Relaxed structures: TaRhCo2

In TaRhCo2, every Ta atom was replaced by Nb, Mo or W. Each began in the structure of TaRhCo2, and the atoms and the lattice relaxed within its symmetry.

WRhCo2 (P4/mmm), spin-polarized, relaxed in PBEsol:
{"group": "P4/mmm", "cell": {"a": 3.683, "c": 3.587}, "sites": [["Co", "2e", 0, 0.5, 0.5], ["Rh", "1c", 0.5, 0.5, 0], ["W", "1a", 0, 0, 0]]}

WRhCo2 (P4/mmm), held on the lattice of TaRhCo2, spin-polarized, relaxed in PBEsol:
{"group": "P4/mmm", "cell": {"a": 3.705, "c": 3.645}, "sites": [["Co", "2e", 0, 0.5, 0.5], ["Rh", "1c", 0.5, 0.5, 0], ["W", "1a", 0, 0, 0]]}
